Relaxed structures: Ba2YZrO6

Biaxial strain was applied to Ba2YZrO6 in the (001) plane. Positive strain is tensile. Indices refer to the conventional cell of the ordered crystal (C2/m). The atoms and the rest of the lattice relaxed, so that the only stress is the imposed one.

Ba2YZrO6 (C2/m), relaxed in GAM (VASP):
{"group": "C2/m", "cell": {"a": 10.636, "b": 6.143, "c": 6.165, "beta": 125.32}, "sites": [["Ba", "4i", 0.2495, 0, 0.7465], ["O", "4i", 0.2411, 0.5, 0.7958], ["O", "8j", 0.0288, 0.2579, 0.2879], ["Y", "2a", 0, 0, 0], ["Zr", "2d", 0, 0.5, 0.5]]}

Ba2YZrO6 (C2/m), -2.4% biaxial strain in the (001) plane, relaxed in r2SCAN (our DFT code):
{"group": "C2/m", "cell": {"a": 10.265, "b": 5.924, "c": 6.151, "beta": 124.13}, "sites": [["Ba", "4i", 0.2462, 0, 0.7429], ["O", "4i", 0.2399, 0.5, 0.8033], ["O", "8j", 0.0354, 0.2548, 0.2952], ["Y", "2a", 0, 0, 0], ["Zr", "2d", 0, 0.5, 0.5]]}

Ba2YZrO6 (C2/m), -2.4% biaxial strain in the (001) plane, relaxed in PBEsol (our DFT code):
{"group": "C2/m", "cell": {"a": 10.174, "b": 5.867, "c": 6.114, "beta": 124.08}, "sites": [["Ba", "4i", 0.2455, 0, 0.7408], ["O", "4i", 0.2397, 0.5, 0.8109], ["O", "8j", 0.0403, 0.254, 0.3001], ["Y", "2a", 0, 0, 0], ["Zr", "2d", 0, 0.5, 0.5]]}

Ba2YZrO6 (C2/m), -2.4% biaxial strain in the (001) plane, relaxed in GAM (VASP):
{"group": "C2/m", "cell": {"a": 10.38, "b": 5.995, "c": 6.201, "beta": 124.1}, "sites": [["Ba", "4i", 0.2464, 0, 0.7431], ["O", "4i", 0.24, 0.5, 0.8002], ["O", "8j", 0.0333, 0.2555, 0.293], ["Y", "2a", 0, 0, 0], ["Zr", "2d", 0, 0.5, 0.5]]}

Ba2YZrO6 (C2/m), -2.4% biaxial strain in the (001) plane, relaxed in HSE06 (our DFT code):
{"group": "C2/m", "cell": {"a": 10.246, "b": 5.919, "c": 6.127, "beta": 124.05}, "sites": [["Ba", "4i", 0.2461, 0, 0.7416], ["O", "4i", 0.2395, 0.5, 0.8031], ["O", "8j", 0.0361, 0.2553, 0.2959], ["Y", "2a", 0, 0, 0], ["Zr", "2d", 0, 0.5, 0.5]]}

Ba2YZrO6 (C2/m), -1.2% biaxial strain in the (001) plane, relaxed in r2SCAN (our DFT code):
{"group": "C2/m", "cell": {"a": 10.391, "b": 5.996, "c": 6.128, "beta": 124.76}, "sites": [["Ba", "4i", 0.2479, 0, 0.7444], ["O", "4i", 0.2407, 0.5, 0.8011], ["O", "8j", 0.033, 0.2562, 0.2925], ["Y", "2a", 0, 0, 0], ["Zr", "2d", 0, 0.5, 0.5]]}

Ba2YZrO6 (C2/m), -1.2% biaxial strain in the (001) plane, relaxed in PBEsol (our DFT code):
{"group": "C2/m", "cell": {"a": 10.299, "b": 5.94, "c": 6.09, "beta": 124.71}, "sites": [["Ba", "4i", 0.2474, 0, 0.7422], ["O", "4i", 0.2406, 0.5, 0.8096], ["O", "8j", 0.0385, 0.2556, 0.298], ["Y", "2a", 0, 0, 0], ["Zr", "2d", 0, 0.5, 0.5]]}

Ba2YZrO6 (C2/m), -1.2% biaxial strain in the (001) plane, relaxed in GAM (VASP):
{"group": "C2/m", "cell": {"a": 10.508, "b": 6.069, "c": 6.181, "beta": 124.72}, "sites": [["Ba", "4i", 0.248, 0, 0.7447], ["O", "4i", 0.2406, 0.5, 0.798], ["O", "8j", 0.031, 0.2567, 0.2905], ["Y", "2a", 0, 0, 0], ["Zr", "2d", 0, 0.5, 0.5]]}

Ba2YZrO6 (C2/m), -1.2% biaxial strain in the (001) plane, relaxed in HSE06 (our DFT code):
{"group": "C2/m", "cell": {"a": 10.372, "b": 5.991, "c": 6.108, "beta": 124.69}, "sites": [["Ba", "4i", 0.2479, 0, 0.7435], ["O", "4i", 0.2403, 0.5, 0.8007], ["O", "8j", 0.0334, 0.2566, 0.2929], ["Y", "2a", 0, 0, 0], ["Zr", "2d", 0, 0.5, 0.5]]}

Ba2YZrO6 (C2/m), +1.2% biaxial strain in the (001) plane, relaxed in r2SCAN (our DFT code):
{"group": "C2/m", "cell": {"a": 10.46, "b": 6.142, "c": 6.092, "beta": 124.56}, "sites": [["Ba", "4i", 0.2489, 0.5, 0.2457], ["O", "4i", 0.2418, 0.5, 0.6877], ["O", "8j", 0.0277, 0.2589, 0.7691], ["Y", "2a", 0, 0, 0], ["Zr", "2d", 0, 0.5, 0.5]]}

Ba2YZrO6 (C2/m), +1.2% biaxial strain in the (001) plane, relaxed in PBEsol (our DFT code):
{"group": "C2/m", "cell": {"a": 10.38, "b": 6.084, "c": 6.051, "beta": 124.67}, "sites": [["Ba", "4i", 0.2489, 0.5, 0.2432], ["O", "4i", 0.2419, 0.5, 0.6768], ["O", "8j", 0.0346, 0.2585, 0.7758], ["Y", "2a", 0, 0, 0], ["Zr", "2d", 0, 0.5, 0.5]]}

Ba2YZrO6 (C2/m), +1.2% biaxial strain in the (001) plane, relaxed in GAM (VASP):
{"group": "C2/m", "cell": {"a": 10.577, "b": 6.217, "c": 6.151, "beta": 124.49}, "sites": [["Ba", "4i", 0.2489, 0.5, 0.2462], ["O", "4i", 0.2415, 0.5, 0.6895], ["O", "8j", 0.0264, 0.2591, 0.7677], ["Y", "2a", 0, 0, 0], ["Zr", "2d", 0, 0.5, 0.5]]}

Ba2YZrO6 (C2/m), +1.2% biaxial strain in the (001) plane, relaxed in HSE06 (our DFT code):
{"group": "C2/m", "cell": {"a": 10.435, "b": 6.137, "c": 6.075, "beta": 124.51}, "sites": [["Ba", "4i", 0.2491, 0.5, 0.2464], ["O", "4i", 0.2417, 0.5, 0.689], ["O", "8j", 0.0265, 0.259, 0.7674], ["Y", "2a", 0, 0, 0], ["Zr", "2d", 0, 0.5, 0.5]]}

Ba2YZrO6 (C2/m), +2.4% biaxial strain in the (001) plane, relaxed in r2SCAN (our DFT code):
{"group": "C2/m", "cell": {"a": 10.386, "b": 6.215, "c": 6.079, "beta": 123.58}, "sites": [["Ba", "4i", 0.2473, 0.5, 0.2446], ["O", "4i", 0.2422, 0.5, 0.6913], ["O", "8j", 0.0249, 0.2601, 0.7668], ["Y", "2a", 0, 0, 0], ["Zr", "2d", 0, 0.5, 0.5]]}

Ba2YZrO6 (C2/m), +2.4% biaxial strain in the (001) plane, relaxed in PBEsol (our DFT code):
{"group": "C2/m", "cell": {"a": 10.297, "b": 6.156, "c": 6.036, "beta": 123.67}, "sites": [["Ba", "4i", 0.247, 0.5, 0.2413], ["O", "4i", 0.2425, 0.5, 0.679], ["O", "8j", 0.0327, 0.2598, 0.7744], ["Y", "2a", 0, 0, 0], ["Zr", "2d", 0, 0.5, 0.5]]}

Ba2YZrO6 (C2/m), +2.4% biaxial strain in the (001) plane, relaxed in GAM (VASP):
{"group": "C2/m", "cell": {"a": 10.507, "b": 6.29, "c": 6.141, "beta": 123.55}, "sites": [["Ba", "4i", 0.2473, 0.5, 0.2451], ["O", "4i", 0.2419, 0.5, 0.6926], ["O", "8j", 0.0239, 0.2603, 0.7655], ["Y", "2a", 0, 0, 0], ["Zr", "2d", 0, 0.5, 0.5]]}

Ba2YZrO6 (C2/m), +2.4% biaxial strain in the (001) plane, relaxed in HSE06 (our DFT code):
{"group": "C2/m", "cell": {"a": 10.359, "b": 6.21, "c": 6.065, "beta": 123.55}, "sites": [["Ba", "4i", 0.2478, 0.5, 0.2461], ["O", "4i", 0.2421, 0.5, 0.6926], ["O", "8j", 0.0234, 0.2602, 0.7647], ["Y", "2a", 0, 0, 0], ["Zr", "2d", 0, 0.5, 0.5]]}

Ba2YZrO6 (C2/m), +2.4% biaxial strain in the (001) plane, other dimensions held, relaxed in r2SCAN (our DFT code):
{"group": "C2/m", "cell": {"a": 10.569, "b": 6.215, "c": 6.159, "beta": 124.49}, "sites": [["Ba", "4i", 0.2487, 0.5, 0.2468], ["O", "4i", 0.2414, 0.5, 0.6938], ["O", "8j", 0.0238, 0.2594, 0.7649], ["Y", "2a", 0, 0, 0], ["Zr", "2d", 0, 0.5, 0.5]]}

Ba2YZrO6 (C2/m), +2.4% biaxial strain in the (001) plane, other dimensions held, relaxed in PBEsol (our DFT code):
{"group": "C2/m", "cell": {"a": 10.495, "b": 6.156, "c": 6.118, "beta": 124.62}, "sites": [["Ba", "4i", 0.2488, 0.5, 0.244], ["O", "4i", 0.2415, 0.5, 0.6815], ["O", "8j", 0.0313, 0.259, 0.7724], ["Y", "2a", 0, 0, 0], ["Zr", "2d", 0, 0.5, 0.5]]}

Ba2YZrO6 (C2/m), +2.4% biaxial strain in the (001) plane, other dimensions held, relaxed in GAM (VASP):
{"group": "C2/m", "cell": {"a": 10.681, "b": 6.29, "c": 6.215, "beta": 124.39}, "sites": [["Ba", "4i", 0.2487, 0.5, 0.2473], ["O", "4i", 0.2411, 0.5, 0.6952], ["O", "8j", 0.0227, 0.2596, 0.7637], ["Y", "2a", 0, 0, 0], ["Zr", "2d", 0, 0.5, 0.5]]}

Ba2YZrO6 (C2/m), +2.4% biaxial strain in the (001) plane, other dimensions held, relaxed in HSE06 (our DFT code):
{"group": "C2/m", "cell": {"a": 10.547, "b": 6.21, "c": 6.139, "beta": 124.43}, "sites": [["Ba", "4i", 0.2492, 0.5, 0.2483], ["O", "4i", 0.2413, 0.5, 0.6962], ["O", "8j", 0.0218, 0.2595, 0.7626], ["Y", "2a", 0, 0, 0], ["Zr", "2d", 0, 0.5, 0.5]]}
